Crystal record: CuMgS2 (C2/m)

CuMgS2 was built from CuZnS2 (P-1; itself made from CuO by substitution) by replacing Zn by Mg.

The geometry is from PBEsol (VASP, 500 eV cutoff) under symmetry constraints. Values from the machine-learned potential PET-OMAD-S follow a separate relaxation.

Computing times, on virtual CPUs of a shared server
Method | k-points | One run
PBEsol (VASP) | 13×13×13 | 3.5 min on 4 CPUs
PET-OMAD-S | n/a | under 1 s on 1 CPU
One run is the wall time to compute the 4-atom cell from scratch, at fixed geometry with those k-points, plus any analysis of its bands, orbitals and charges, which differs between methods.

The density of states is a broadened average over interpolated bands, and can be 20% or more from the value at the Fermi level itself. The formation energy's elemental references include the S8 molecule. The Fermi velocity is from interpolated bands, which at times puts it 10 to 20% too low.

data_CuMgS2
_symmetry_space_group_name_H-M 'C2/m'
_symmetry_Int_Tables_number 12
_cell_length_a 6.89
_cell_length_b 3.401
_cell_length_c 5.973
_cell_angle_alpha 90
_cell_angle_beta 105.07
_cell_angle_gamma 90
loop_
_atom_site_label
_atom_site_fract_x
_atom_site_fract_y
_atom_site_fract_z
S1 0.138 0 0.2498
Cu1 0 0.5 0
Mg1 0 0.5 0.5

Property | PBEsol | PET-OMAD-S
Formation energy (eV/atom) | −0.731 | −0.746
Volume per atom (Å³) | 16.89 | 17.04
Bulk modulus (GPa) | n/a | 63
Density of states at E_F (states/eV per atom) | 0.42 | n/a
Highest phonon at Γ (cm⁻¹) | n/a | 317
Mean Fermi velocity (10⁵ m/s) | 4.6 | n/a

It has no band gap in PBEsol, and the states at the Fermi level are mainly S p and Cu d.

At 0 K, local-orbital WC in the program SIESTA finds no imaginary vibration at the zone centre.